Relaxed structures from a DFT study of interstitial P in LiNbO3 (R3c)

They can include metastable forms and reference structures, such as a clean host or a free molecule. Learned potentials proposed many of the starting structures, and made any amorphous part.

A periodic cell (Li16Nb16O48P, charge +3), relaxed in HSE06:
81
Lattice="-5.1376 -8.8986 0 -10.2753 0 0 -5.1376 -2.9662 -9.2559" pbc="T T T"
Nb -17.981 -10.382 -8.598
Nb -12.898 -10.303 -8.538
Nb -10.32 -6.021 -8.539
Nb -15.316 -5.923 -8.537
O -6.867 -5.958 -7.836
O -9.43 -4.427 -7.834
O -6.828 -2.972 -7.839
O -9.347 -10.658 -7.715
O -17.396 -8.833 -7.709
O -11.796 -2.77 -7.708
O -14.463 -10.522 -7.602
O -12.164 -8.83 -7.618
O -14.412 -7.299 -7.611
O -9.352 -7.265 -7.596
O -11.96 -6.119 -7.613
O -14.721 -4.468 -7.593
Li -10.231 -8.971 -7.006
Li -15.495 -8.908 -7.009
Li -12.805 -4.379 -7.003
Li -7.704 -4.451 -6.62
Nb -12.847 -7.415 -6.293
Nb -7.728 -7.39 -6.261
Nb -10.243 -2.965 -6.263
Nb -5.148 -2.993 -6.257
O -16.021 -10.349 -5.411
O -10.909 -10.346 -5.429
O -8.716 -8.707 -5.412
O -16.357 -7.637 -5.418
O -8.326 -5.879 -5.35
O -11.278 -4.266 -5.42
O -6.164 -4.274 -5.353
O -13.795 -3.192 -5.405
Li -17.976 -10.379 -5.339
O -13.817 -8.735 -5.309
O -11.219 -7.606 -5.308
O -13.495 -5.91 -5.313
O -8.634 -3.203 -5.347
Li -5.222 -5.952 -4.658
Li -10.251 -5.849 -4.657
Li -7.645 -1.543 -4.658
Nb -15.295 -8.907 -4.02
Nb -10.323 -8.792 -4.017
Nb -12.91 -4.547 -4.015
Nb -7.706 -4.448 -3.874
O -6.885 -9.184 -3.188
O -12.212 -2.797 -3.184
O -4.019 -1.374 -3.186
O -11.854 -9.166 -3.055
O -14.847 -7.4 -3.055
O -11.832 -5.691 -3.05
O -9.636 -7.4 -3.039
O -6.703 -5.766 -3.024
O -9.351 -4.67 -3.028
O -4.19 -4.645 -3.042
O -7.07 -2.923 -3.022
O -9.298 -1.304 -3.037
P -2.568 -1.484 -2.591
Li -7.715 -7.458 -2.295
Li -12.842 -7.421 -2.313
Li -5.097 -2.954 -2.295
Li -10.305 -2.937 -2.296
Nb -10.273 -5.894 -1.6
Nb -5.174 -5.949 -1.602
Nb -7.679 -1.505 -1.6
O -13.445 -8.861 -0.764
O -11.299 -7.214 -0.763
O -13.802 -6.176 -0.755
O -6.163 -7.241 -0.725
O -8.637 -6.116 -0.685
O -10.899 -4.399 -0.718
O -5.8 -4.418 -0.69
O -8.689 -2.818 -0.691
O -6.069 -1.714 -0.716
O -8.472 -8.738 -0.619
O -3.613 -2.965 -0.616
O -11.04 -1.648 -0.614
Li -10.384 -8.863 -0.084
Li -15.329 -8.82 -0.085
Li -12.821 -4.559 -0.082
Li -7.708 -4.452 -0.101
Nb -2.572 -1.483 -0.109

A periodic cell (Li16Nb16O48P, charge +1), relaxed in HSE06:
81
Lattice="-5.1376 -8.8986 0 -10.2753 0 0 -5.1376 -2.9662 -9.2559" pbc="T T T"
Li -10.291 -11.802 -9.226
Li -13.303 -7.507 -8.985
Nb -12.854 -10.356 -8.562
Nb -18.007 -10.328 -8.593
Nb -15.467 -5.855 -8.531
Nb -10.239 -5.856 -8.44
O -9.338 -10.581 -7.662
O -17.316 -8.825 -7.663
O -12.251 -8.787 -7.718
O -9.29 -7.244 -7.651
O -11.815 -2.744 -7.669
O -6.681 -2.747 -7.693
O -14.46 -10.571 -7.635
O -14.477 -7.182 -7.613
O -11.89 -6.118 -7.623
O -6.807 -6.104 -7.647
O -14.78 -4.378 -7.632
O -9.561 -4.332 -7.633
Li -7.654 -4.382 -7.121
Li -15.378 -8.871 -6.967
Li -10.316 -8.881 -7.012
Li -12.841 -4.41 -6.985
Nb -7.668 -7.526 -6.297
Nb -10.283 -2.938 -6.251
Nb -12.848 -7.393 -6.221
Nb -5.122 -2.933 -6.236
O -8.486 -5.931 -5.456
O -10.929 -10.331 -5.359
O -13.853 -8.738 -5.389
O -8.707 -8.744 -5.35
O -16.352 -7.647 -5.383
O -13.468 -5.868 -5.374
O -11.282 -4.259 -5.366
O -6.189 -4.244 -5.41
O -16.052 -10.324 -5.346
O -11.236 -7.655 -5.322
O -13.782 -3.147 -5.332
O -8.647 -3.141 -5.302
Li -15.415 -5.912 -4.774
Li -12.847 -10.323 -4.747
Li -7.706 -10.375 -4.617
Li -10.385 -5.988 -4.647
Nb -7.813 -4.695 -4.186
Nb -15.368 -8.98 -3.949
Nb -10.259 -8.924 -3.921
Nb -12.816 -4.419 -3.943
O -6.742 -5.963 -3.369
O -14.665 -7.437 -3.109
O -11.838 -5.764 -3.071
O -4.2 -4.695 -3.127
O -9.204 -1.376 -3.068
O -11.897 -9.27 -3.039
O -6.713 -9.092 -3.049
O -9.685 -7.406 -3.043
O -9.313 -4.718 -3.044
O -12.2 -2.928 -3.011
O -4.076 -1.302 -3.04
O -6.856 -3.368 -2.685
Li -12.764 -7.432 -2.353
Li -7.735 -7.445 -2.375
Li -4.84 -2.946 -2.371
Li -10.214 -2.999 -2.344
Nb -5.064 -6.083 -1.799
Nb -10.334 -5.912 -1.612
Nb -2.515 -1.424 -1.589
Nb -7.717 -1.437 -1.537
P -6.755 -4.415 -1.44
O -11.308 -7.276 -0.766
O -5.293 -4.203 -0.774
O -13.519 -8.86 -0.697
O -8.316 -8.795 -0.745
O -6.135 -7.182 -0.748
O -13.708 -6.184 -0.699
O -8.759 -6.214 -0.681
O -10.925 -4.39 -0.722
O -8.788 -2.718 -0.696
O -11.169 -1.613 -0.686
O -3.46 -2.652 -0.625
O -6.101 -1.672 -0.63
Li -2.633 -4.433 -0.093
Li -10.275 -8.845 -0.029

A periodic cell (Li16Nb16O48P, charge -1), relaxed in HSE06:
81
Lattice="-5.1376 -8.8986 0 -10.2753 0 0 -5.1376 -2.9662 -9.2559" pbc="T T T"
Nb -18.013 -10.374 -8.562
Nb -12.698 -10.34 -8.648
Nb -15.451 -5.85 -8.596
Nb -10.264 -5.933 -8.603
Li -15.418 -8.765 -7.968
O -12.161 -8.783 -7.82
O -14.376 -7.117 -7.755
O -9.35 -10.565 -7.672
O -17.341 -8.845 -7.693
O -9.255 -7.208 -7.678
O -11.879 -6.099 -7.675
O -6.773 -6.114 -7.661
O -14.796 -4.335 -7.713
O -9.67 -4.346 -7.732
O -11.85 -2.786 -7.669
O -6.74 -2.769 -7.633
O -14.426 -10.36 -7.402
Li -10.287 -8.837 -6.976
Li -12.887 -4.466 -6.998
Li -7.777 -4.422 -6.961
Nb -12.856 -7.333 -6.261
Nb -7.679 -7.431 -6.247
Nb -10.371 -3.036 -6.21
Nb -5.137 -2.983 -6.231
P -13.855 -9.444 -5.941
O -13.558 -5.711 -5.476
O -8.674 -8.741 -5.369
O -11.143 -7.647 -5.425
O -8.72 -3.323 -5.36
O -10.857 -10.354 -5.349
O -16.366 -7.587 -5.3
O -8.349 -5.932 -5.344
O -11.302 -4.391 -5.343
O -6.15 -4.266 -5.333
O -13.785 -3.133 -5.342
O -16.219 -10.533 -5.238
Li -10.268 -5.986 -4.706
Li -15.398 -5.92 -4.684
Li -2.629 -1.474 -4.594
O -13.6 -8.053 -4.549
Li -7.458 -1.75 -4.473
Nb -15.345 -8.94 -4.084
Nb -10.276 -8.875 -3.979
Nb -12.867 -4.479 -3.966
Nb -7.768 -4.499 -3.908
O -6.828 -9.199 -3.051
O -9.649 -7.363 -3.059
O -4.264 -4.69 -3.066
O -4.146 -1.304 -3.064
O -11.847 -9.189 -3.034
O -11.921 -5.824 -3.047
O -6.811 -5.762 -2.976
O -9.417 -4.661 -3.032
O -12.251 -3.011 -3.018
O -7.102 -2.967 -3.042
O -9.281 -1.298 -2.999
Li -12.991 -7.528 -2.799
O -15.046 -7.384 -2.832
Li -7.661 -7.468 -2.442
Li -10.304 -2.926 -2.379
Li -5.153 -2.948 -2.324
Nb -5.074 -5.913 -1.667
Nb -2.58 -1.403 -1.685
Nb -10.333 -5.95 -1.642
Nb -7.744 -1.474 -1.617
O -8.739 -2.792 -0.76
O -3.596 -2.76 -0.77
O -11.219 -1.689 -0.752
O -13.48 -8.841 -0.724
O -8.38 -8.836 -0.696
O -11.247 -7.246 -0.661
O -6.164 -7.233 -0.665
O -13.789 -6.106 -0.678
O -8.744 -6.146 -0.662
O -10.945 -4.455 -0.68
O -5.79 -4.387 -0.733
O -6.104 -1.696 -0.746
Li -15.391 -8.894 -0.109
Li -5.182 -0.077 -0.068
Li -7.703 -4.417 -0.045
Li -2.608 -4.396 -0.043

A periodic cell (Li16Nb16O48P, charge +2, net moment 1 μB), relaxed in HSE06:
81
Lattice="-5.1376 -8.8986 0 -10.2753 0 0 -5.1376 -2.9662 -9.2559" pbc="T T T"
Nb -17.982 -10.378 -8.595
Nb -10.319 -6.031 -8.561
Nb -12.883 -10.297 -8.546
Nb -15.316 -5.923 -8.533
O -6.863 -5.963 -7.829
O -9.418 -4.414 -7.835
O -6.819 -2.974 -7.838
O -9.347 -10.654 -7.711
O -17.387 -8.835 -7.706
O -11.797 -2.773 -7.712
O -14.466 -10.518 -7.604
O -12.141 -8.87 -7.61
O -14.41 -7.301 -7.615
O -9.342 -7.267 -7.599
O -11.943 -6.084 -7.634
O -14.716 -4.47 -7.589
Li -10.225 -8.964 -6.995
Li -15.475 -8.911 -6.996
Li -12.8 -4.371 -6.989
Li -7.709 -4.453 -6.63
Nb -12.811 -7.388 -6.336
Nb -7.728 -7.392 -6.257
Nb -10.234 -2.971 -6.278
Nb -5.154 -2.992 -6.256
O -16.017 -10.356 -5.411
O -10.914 -10.355 -5.417
O -8.705 -8.718 -5.41
O -16.36 -7.635 -5.415
O -8.332 -5.88 -5.35
O -11.274 -4.263 -5.426
O -6.163 -4.28 -5.352
O -13.8 -3.173 -5.405
Li -17.96 -10.383 -5.301
O -11.179 -7.618 -5.316
O -13.536 -5.869 -5.274
O -8.628 -3.2 -5.348
O -13.82 -8.723 -5.222
Li -10.261 -5.851 -4.664
Li -7.654 -1.527 -4.656
Li -5.213 -5.962 -4.638
Nb -15.256 -8.922 -4.042
Nb -10.327 -8.785 -4.016
Nb -12.935 -4.575 -4.034
Nb -7.708 -4.445 -3.876
O -6.9 -9.179 -3.182
O -12.219 -2.793 -3.184
O -4.027 -1.376 -3.179
O -11.853 -9.162 -3.046
O -14.872 -7.395 -3.018
O -9.629 -7.398 -3.029
O -6.719 -5.766 -3.024
O -11.827 -5.699 -3.05
O -9.354 -4.662 -3.029
O -4.21 -4.64 -3.01
O -7.063 -2.927 -3.022
O -9.293 -1.328 -3.01
P -2.568 -1.482 -2.595
Li -7.702 -7.486 -2.289
Li -12.855 -7.415 -2.325
Li -5.085 -2.954 -2.29
Li -10.327 -2.933 -2.3
Nb -5.16 -5.956 -1.625
Nb -10.279 -5.894 -1.607
Nb -7.687 -1.506 -1.603
O -13.446 -8.865 -0.755
O -11.299 -7.214 -0.759
O -6.177 -7.235 -0.72
O -13.798 -6.183 -0.744
O -8.645 -6.108 -0.683
O -10.902 -4.396 -0.719
O -5.805 -4.424 -0.688
O -8.683 -2.823 -0.683
O -6.063 -1.713 -0.728
O -8.479 -8.742 -0.625
O -3.603 -2.97 -0.627
O -11.039 -1.647 -0.608
Li -10.383 -8.866 -0.075
Li -15.34 -8.812 -0.1
Li -12.822 -4.559 -0.086
Li -7.699 -4.455 -0.097
Nb -2.58 -1.479 -0.111

A periodic cell (Li16Nb16O48P, charge -2, net moment 1 μB), relaxed in HSE06:
81
Lattice="-5.1376 -8.8986 0 -10.2753 0 0 -5.1376 -2.9662 -9.2559" pbc="T T T"
Li -15.376 -2.964 -9.25
Nb -17.926 -10.39 -8.552
Nb -15.471 -5.984 -8.624
Nb -12.854 -10.352 -8.532
Nb -10.266 -5.892 -8.529
O -9.386 -10.646 -7.697
O -12.195 -8.852 -7.666
O -14.399 -7.257 -7.69
O -6.781 -6.163 -7.666
O -14.807 -4.429 -7.687
O -6.732 -2.79 -7.675
O -14.486 -10.59 -7.645
O -9.309 -7.194 -7.623
O -11.904 -6.106 -7.63
O -9.583 -4.434 -7.594
O -11.851 -2.84 -7.623
O -17.337 -8.931 -7.546
Li -15.402 -8.905 -6.976
Li -12.891 -4.442 -6.988
Li -7.64 -4.421 -6.998
Li -10.251 -8.938 -6.949
Nb -7.678 -7.535 -6.256
Nb -12.914 -7.412 -6.266
Nb -5.128 -2.977 -6.295
Nb -10.293 -2.943 -6.255
O -8.837 -8.887 -5.515
O -10.953 -10.415 -5.363
O -13.892 -8.756 -5.389
O -11.301 -7.694 -5.39
O -11.295 -4.277 -5.368
O -6.214 -4.305 -5.43
O -16.059 -10.357 -5.348
O -16.321 -7.593 -5.3
O -13.503 -5.909 -5.331
O -13.797 -3.22 -5.344
O -8.649 -3.177 -5.335
Li -10.501 -5.965 -5.139
O -8.542 -6.019 -5.009
Li -7.774 -10.376 -4.692
Li -12.832 -10.33 -4.641
Li -5.209 -5.886 -4.632
Nb -15.378 -8.873 -3.914
Nb -10.294 -8.939 -3.946
Nb -12.822 -4.442 -3.922
Nb -7.681 -4.323 -3.891
P -8.944 -7.012 -3.605
O -12.073 -9.146 -3.148
O -4.066 -1.384 -3.09
O -6.713 -9.169 -3.019
O -14.773 -7.374 -2.987
O -11.843 -5.774 -3.048
O -6.591 -5.604 -3.042
O -4.157 -4.633 -2.993
O -12.162 -2.956 -3.035
O -6.967 -2.851 -3.036
O -9.295 -1.322 -3.036
O -9.258 -4.429 -2.903
Li -12.809 -7.442 -2.328
Li -10.271 -2.914 -2.265
Li -5.098 -2.928 -2.341
O -10.052 -7.953 -2.227
Li -7.33 -7.571 -2.108
Nb -10.178 -5.985 -1.765
Nb -5.118 -5.848 -1.573
Nb -2.573 -1.504 -1.64
Nb -7.674 -1.426 -1.634
O -8.226 -8.883 -0.701
O -13.471 -8.813 -0.747
O -6.12 -7.199 -0.713
O -8.65 -6.144 -0.653
O -5.803 -4.351 -0.697
O -10.867 -4.348 -0.738
O -3.568 -2.798 -0.72
O -8.646 -2.729 -0.717
O -11.196 -1.692 -0.743
O -6.036 -1.617 -0.721
O -11.419 -7.033 -0.558
O -13.829 -6.049 -0.63
Li -10.259 -8.737 -0.477
Li -12.761 -4.463 -0.042
Li -7.743 -4.419 -0.041

A periodic cell (Li16Nb16O48P, net moment 1 μB), relaxed in HSE06:
81
Lattice="-5.1376 -8.8986 0 -10.2753 0 0 -5.1376 -2.9662 -9.2559" pbc="T T T"
Li -10.286 -11.809 -9.234
Li -13.314 -7.533 -8.992
Nb -12.858 -10.357 -8.562
Nb -17.988 -10.338 -8.617
Nb -15.454 -5.878 -8.576
Nb -10.239 -5.852 -8.432
O -9.348 -10.579 -7.657
O -12.246 -8.789 -7.718
O -6.801 -6.116 -7.661
O -11.81 -2.769 -7.67
O -6.69 -2.752 -7.698
O -14.464 -10.568 -7.637
O -17.348 -8.868 -7.629
O -14.473 -7.194 -7.619
O -9.299 -7.24 -7.645
O -11.89 -6.11 -7.616
O -14.807 -4.395 -7.614
O -9.547 -4.334 -7.629
Li -7.637 -4.395 -7.104
Li -15.397 -8.878 -6.968
Li -10.293 -8.887 -6.998
Li -12.85 -4.415 -6.991
Nb -7.639 -7.471 -6.318
Nb -10.293 -2.943 -6.251
Nb -5.096 -2.931 -6.272
Nb -12.855 -7.393 -6.221
O -13.848 -8.747 -5.387
O -16.326 -7.654 -5.383
O -13.483 -5.869 -5.374
O -8.478 -5.915 -5.441
O -11.278 -4.272 -5.359
O -6.188 -4.212 -5.395
O -16.061 -10.329 -5.346
O -10.939 -10.333 -5.348
O -8.742 -8.711 -5.305
O -11.252 -7.643 -5.323
O -13.766 -3.15 -5.34
O -8.664 -3.129 -5.302
Li -15.429 -5.899 -4.781
Li -12.84 -10.328 -4.745
Li -7.711 -10.353 -4.64
Li -10.364 -5.999 -4.635
Nb -7.794 -4.678 -4.192
Nb -15.374 -8.972 -3.954
Nb -10.218 -8.949 -3.974
Nb -12.819 -4.417 -3.945
O -6.727 -5.964 -3.373
O -14.666 -7.439 -3.101
O -11.862 -5.768 -3.069
O -4.204 -4.685 -3.122
O -9.213 -1.376 -3.075
O -11.904 -9.259 -3.031
O -6.716 -9.094 -3.049
O -9.718 -7.409 -3.021
O -9.331 -4.712 -3.013
O -12.194 -2.933 -3.01
O -4.07 -1.319 -3.027
O -6.849 -3.34 -2.659
Li -12.753 -7.45 -2.356
Li -7.749 -7.442 -2.397
Li -4.848 -2.949 -2.37
Li -10.206 -3.002 -2.34
Nb -5.077 -6.075 -1.801
Nb -10.307 -5.907 -1.656
Nb -7.682 -1.421 -1.571
Nb -2.525 -1.428 -1.593
P -6.764 -4.409 -1.434
O -5.304 -4.204 -0.759
O -13.518 -8.866 -0.701
O -8.322 -8.803 -0.743
O -11.309 -7.245 -0.734
O -6.138 -7.184 -0.749
O -13.723 -6.178 -0.698
O -8.749 -6.227 -0.684
O -10.927 -4.389 -0.722
O -8.783 -2.696 -0.69
O -11.173 -1.608 -0.695
O -3.455 -2.666 -0.623
O -6.087 -1.664 -0.621
Li -2.62 -4.45 -0.088
Li -10.278 -8.83 -0.031

A periodic cell (Li16Nb16O48P, charge +5), relaxed in DD-RSH-CAM:
81
Lattice="-5.1376 -8.8986 0 -10.2753 0 0 -5.1376 -2.9662 -9.2559" pbc="T T T"
Nb -7.725 -4.491 -9.156
Nb -17.958 -10.42 -8.655
Nb -12.943 -10.176 -8.629
Nb -10.334 -6.068 -8.565
Nb -15.272 -5.854 -8.454
O -9.376 -4.456 -7.804
O -14.43 -10.59 -7.684
O -6.855 -5.88 -7.747
O -6.809 -2.923 -7.689
O -11.785 -2.773 -7.709
O -9.257 -10.712 -7.591
O -17.45 -8.906 -7.644
O -12.172 -8.836 -7.571
O -14.413 -7.259 -7.571
O -9.309 -7.247 -7.633
O -11.928 -6.152 -7.617
O -14.68 -4.454 -7.443
Li -15.509 -8.926 -7.057
Li -12.711 -4.43 -7.119
Li -10.168 -8.934 -6.996
Li -7.713 -4.502 -6.483
Nb -5.413 -2.897 -6.425
Nb -12.843 -7.434 -6.282
Nb -10.203 -3.002 -6.286
Nb -7.742 -7.37 -6.232
Li -17.87 -10.179 -6.036
O -15.909 -10.338 -5.535
O -10.908 -10.33 -5.412
O -8.764 -8.652 -5.392
O -16.391 -7.651 -5.425
O -11.267 -4.257 -5.398
O -13.823 -8.695 -5.278
O -11.248 -7.592 -5.258
O -13.448 -5.852 -5.348
O -8.298 -5.864 -5.298
O -6.101 -4.196 -5.303
O -8.625 -3.231 -5.331
O -13.354 -2.596 -4.881
Li -5.209 -5.914 -4.68
Li -10.205 -5.849 -4.676
Li -7.671 -1.551 -4.609
Nb -15.328 -8.958 -4.067
Nb -10.361 -8.765 -3.984
Nb -12.844 -4.624 -4
Nb -7.728 -4.445 -3.827
P -2.75 -1.838 -3.564
O -6.981 -9.504 -3.523
O -4.154 -4.734 -3.088
O -11.885 -9.171 -3.029
O -14.986 -7.465 -3.027
O -9.652 -7.439 -2.984
O -11.808 -5.731 -3.007
O -6.704 -5.721 -2.989
O -9.351 -4.7 -2.983
O -7.123 -2.906 -2.973
O -4.108 -1.379 -3.045
O -9.349 -1.286 -3.023
O -12.302 -2.959 -2.825
Li -7.789 -7.729 -2.35
Li -12.892 -7.486 -2.31
Li -5.1 -2.971 -2.282
Li -10.452 -2.784 -2.152
Nb -5.176 -5.982 -1.638
Nb -10.319 -5.835 -1.584
Nb -7.666 -1.505 -1.602
O -13.448 -8.847 -0.778
O -13.819 -6.216 -0.765
O -11.28 -7.197 -0.726
O -6.158 -7.222 -0.681
O -8.634 -6.079 -0.656
O -5.74 -4.398 -0.708
O -6.101 -1.722 -0.677
O -8.312 -8.826 -0.6
O -10.891 -4.407 -0.637
O -3.562 -2.866 -0.617
O -8.74 -2.746 -0.625
O -11.12 -1.621 -0.518
Li -15.344 -8.808 -0.322
Li -7.707 -4.364 -0.167
Li -10.331 -8.861 -0.144
Li -12.857 -4.577 -0.107

A periodic cell (Li16Nb16O48P, charge +4, net moment 1 μB), relaxed in DD-RSH-CAM:
81
Lattice="-5.1376 -8.8986 0 -10.2753 0 0 -5.1376 -2.9662 -9.2559" pbc="T T T"
Nb -7.709 -4.448 -9.217
Nb -17.98 -10.381 -8.608
Nb -12.912 -10.291 -8.543
Nb -10.324 -6.037 -8.544
Nb -15.3 -5.92 -8.544
O -6.855 -5.929 -7.813
O -9.411 -4.451 -7.812
O -6.858 -2.973 -7.813
O -9.322 -10.673 -7.696
O -17.422 -8.845 -7.69
O -11.794 -2.74 -7.688
O -14.459 -10.547 -7.611
O -12.183 -8.842 -7.604
O -14.412 -7.276 -7.598
O -9.333 -7.248 -7.605
O -11.941 -6.13 -7.601
O -14.747 -4.459 -7.606
Li -10.216 -8.986 -7.037
Li -15.515 -8.912 -7.037
Li -12.803 -4.356 -7.032
Li -7.707 -4.452 -6.542
Nb -12.846 -7.415 -6.321
Nb -7.734 -7.391 -6.244
Nb -10.242 -2.959 -6.244
Nb -5.147 -3 -6.242
Li -17.98 -10.384 -5.625
O -10.884 -10.353 -5.426
O -16.014 -10.347 -5.4
O -8.722 -8.701 -5.401
O -16.373 -7.655 -5.414
O -11.285 -4.246 -5.418
O -13.797 -3.203 -5.398
O -13.812 -8.718 -5.306
O -11.237 -7.607 -5.304
O -13.485 -5.925 -5.307
O -8.306 -5.886 -5.328
O -6.169 -4.255 -5.331
O -8.65 -3.218 -5.324
Li -5.252 -5.961 -4.663
Li -10.243 -5.818 -4.66
Li -7.624 -1.563 -4.661
Nb -15.257 -8.899 -4.046
Nb -10.348 -8.763 -4.043
Nb -12.925 -4.583 -4.042
Nb -7.705 -4.448 -3.855
O -6.886 -9.178 -3.159
O -12.208 -2.795 -3.162
O -4.02 -1.378 -3.16
O -11.837 -9.194 -3.055
O -14.877 -7.4 -3.053
O -9.66 -7.415 -3.032
O -11.818 -5.662 -3.049
O -6.69 -5.741 -3.001
O -9.334 -4.693 -3.005
O -4.165 -4.656 -3.033
O -7.098 -2.927 -2.999
O -9.298 -1.276 -3.031
P -2.567 -1.485 -2.738
Li -12.843 -7.418 -2.304
Li -7.723 -7.443 -2.3
Li -5.108 -2.972 -2.298
Li -10.282 -2.938 -2.305
Nb -5.168 -5.963 -1.601
Nb -10.288 -5.893 -1.601
Nb -7.67 -1.491 -1.601
O -13.431 -8.858 -0.762
O -11.306 -7.203 -0.761
O -13.806 -6.189 -0.754
O -6.164 -7.216 -0.702
O -8.65 -6.154 -0.685
O -10.876 -4.409 -0.696
O -5.76 -4.41 -0.69
O -8.717 -2.787 -0.693
O -6.089 -1.728 -0.695
O -8.418 -8.799 -0.616
O -3.586 -2.891 -0.612
O -11.119 -1.66 -0.611
Li -7.707 -4.451 -0.196
Li -10.378 -8.862 -0.094
Li -15.329 -8.827 -0.094
Li -12.826 -4.556 -0.093

A periodic cell (Li16Nb16O48P, charge +3), relaxed in DD-RSH-CAM:
81
Lattice="-5.1376 -8.8986 0 -10.2753 0 0 -5.1376 -2.9662 -9.2559" pbc="T T T"
Nb -17.981 -10.382 -8.599
Nb -12.905 -10.306 -8.535
Nb -10.314 -6.025 -8.535
Nb -15.316 -5.916 -8.533
O -6.856 -5.963 -7.841
O -9.44 -4.433 -7.84
O -6.829 -2.96 -7.846
O -9.335 -10.673 -7.715
O -17.415 -8.836 -7.709
O -11.789 -2.751 -7.708
O -14.454 -10.53 -7.593
O -12.187 -8.835 -7.61
O -14.405 -7.278 -7.603
O -9.349 -7.253 -7.587
O -11.944 -6.136 -7.605
O -14.733 -4.472 -7.585
Li -10.233 -8.974 -7.013
Li -15.498 -8.905 -7.016
Li -12.801 -4.378 -7.01
Li -7.704 -4.451 -6.618
Nb -12.846 -7.415 -6.294
Nb -7.732 -7.393 -6.259
Nb -10.244 -2.959 -6.26
Nb -5.143 -2.996 -6.255
Li -17.976 -10.379 -5.356
O -16.009 -10.352 -5.412
O -10.89 -10.353 -5.433
O -8.721 -8.694 -5.412
O -16.372 -7.65 -5.423
O -8.305 -5.882 -5.351
O -6.172 -4.255 -5.353
O -11.282 -4.248 -5.425
O -13.803 -3.202 -5.406
O -13.829 -8.713 -5.304
O -11.232 -7.627 -5.304
O -13.47 -5.911 -5.308
O -8.647 -3.219 -5.348
Li -5.226 -5.952 -4.664
Li -10.249 -5.845 -4.663
Li -7.642 -1.546 -4.665
Nb -15.294 -8.905 -4.023
Nb -10.326 -8.792 -4.02
Nb -12.908 -4.549 -4.018
Nb -7.706 -4.448 -3.877
O -6.879 -9.204 -3.192
O -12.232 -2.792 -3.189
O -4.005 -1.36 -3.191
O -11.836 -9.189 -3.054
O -14.877 -7.404 -3.054
O -9.657 -7.408 -3.038
O -11.821 -5.663 -3.05
O -6.692 -5.74 -3.021
O -9.334 -4.691 -3.024
O -4.173 -4.659 -3.041
O -7.098 -2.927 -3.019
O -9.294 -1.282 -3.037
P -2.568 -1.485 -2.604
Li -7.719 -7.456 -2.296
Li -12.842 -7.42 -2.311
Li -5.096 -2.958 -2.297
Li -10.303 -2.934 -2.297
Nb -10.272 -5.892 -1.598
Nb -5.176 -5.949 -1.6
Nb -7.678 -1.507 -1.599
O -13.423 -8.864 -0.762
O -11.306 -7.194 -0.761
O -13.815 -6.193 -0.754
O -6.172 -7.22 -0.722
O -8.65 -6.131 -0.681
O -10.876 -4.401 -0.715
O -5.78 -4.423 -0.686
O -8.695 -2.798 -0.687
O -6.082 -1.733 -0.714
O -8.465 -8.742 -0.602
O -3.613 -2.957 -0.599
O -11.047 -1.652 -0.597
Li -10.39 -8.863 -0.092
Li -15.326 -8.815 -0.092
Li -12.818 -4.565 -0.09
Li -7.708 -4.452 -0.114
Nb -2.572 -1.483 -0.112

A periodic cell (Li16Nb16O48P, charge +1), relaxed in DD-RSH-CAM:
81
Lattice="-5.1376 -8.8986 0 -10.2753 0 0 -5.1376 -2.9662 -9.2559" pbc="T T T"
Li -15.447 -11.782 -9.253
Li -10.304 -11.818 -9.211
Li -13.415 -7.656 -9.031
Nb -12.848 -10.378 -8.566
Nb -18.023 -10.327 -8.599
Nb -15.46 -5.846 -8.536
Nb -10.234 -5.847 -8.439
O -9.325 -10.588 -7.651
O -17.336 -8.816 -7.668
O -12.283 -8.802 -7.726
O -9.273 -7.215 -7.651
O -6.781 -6.112 -7.659
O -11.797 -2.707 -7.682
O -6.673 -2.748 -7.688
O -14.441 -10.592 -7.638
O -14.448 -7.161 -7.633
O -11.841 -6.111 -7.575
O -14.8 -4.368 -7.639
O -9.564 -4.334 -7.626
Li -7.658 -4.397 -7.115
Li -10.321 -8.865 -7.001
Li -12.824 -4.39 -6.963
Li -15.368 -8.863 -6.948
Nb -7.667 -7.536 -6.306
Nb -12.845 -7.381 -6.235
Nb -10.275 -2.937 -6.249
Nb -5.126 -2.938 -6.238
O -8.441 -5.922 -5.455
O -16.018 -10.319 -5.35
O -10.914 -10.334 -5.362
O -13.86 -8.712 -5.394
O -8.709 -8.726 -5.355
O -16.359 -7.657 -5.395
O -13.454 -5.877 -5.368
O -11.301 -4.229 -5.377
O -6.188 -4.223 -5.388
O -11.25 -7.68 -5.335
O -13.796 -3.167 -5.336
O -8.66 -3.158 -5.299
Li -12.866 -10.307 -4.798
Li -15.407 -5.926 -4.739
Li -10.392 -6.013 -4.644
Li -2.558 -1.477 -4.603
Nb -7.798 -4.712 -4.187
Nb -12.818 -4.424 -3.952
Nb -15.363 -8.967 -3.949
Nb -10.27 -8.932 -3.925
O -6.724 -5.953 -3.357
O -6.707 -9.123 -3.061
O -14.706 -7.424 -3.104
O -9.705 -7.409 -3.064
O -11.822 -5.744 -3.078
O -4.183 -4.707 -3.119
O -9.192 -1.34 -3.075
O -11.881 -9.275 -3.029
O -9.285 -4.739 -3.047
O -12.228 -2.933 -3.02
O -4.08 -1.292 -3.048
O -6.855 -3.374 -2.645
Li -7.735 -7.461 -2.375
Li -4.816 -2.968 -2.404
Li -12.787 -7.382 -2.327
Li -10.18 -3.001 -2.318
Nb -5.09 -6.073 -1.786
Nb -10.328 -5.928 -1.63
Nb -2.517 -1.429 -1.597
Nb -7.712 -1.412 -1.53
P -6.765 -4.389 -1.404
O -8.283 -8.802 -0.754
O -11.322 -7.25 -0.779
O -5.309 -4.204 -0.76
O -13.506 -8.839 -0.693
O -6.129 -7.179 -0.733
O -8.764 -6.263 -0.696
O -13.719 -6.186 -0.693
O -10.867 -4.4 -0.732
O -8.807 -2.67 -0.728
O -11.19 -1.642 -0.687
O -3.483 -2.641 -0.648
O -6.131 -1.665 -0.598
Li -2.641 -4.436 -0.102
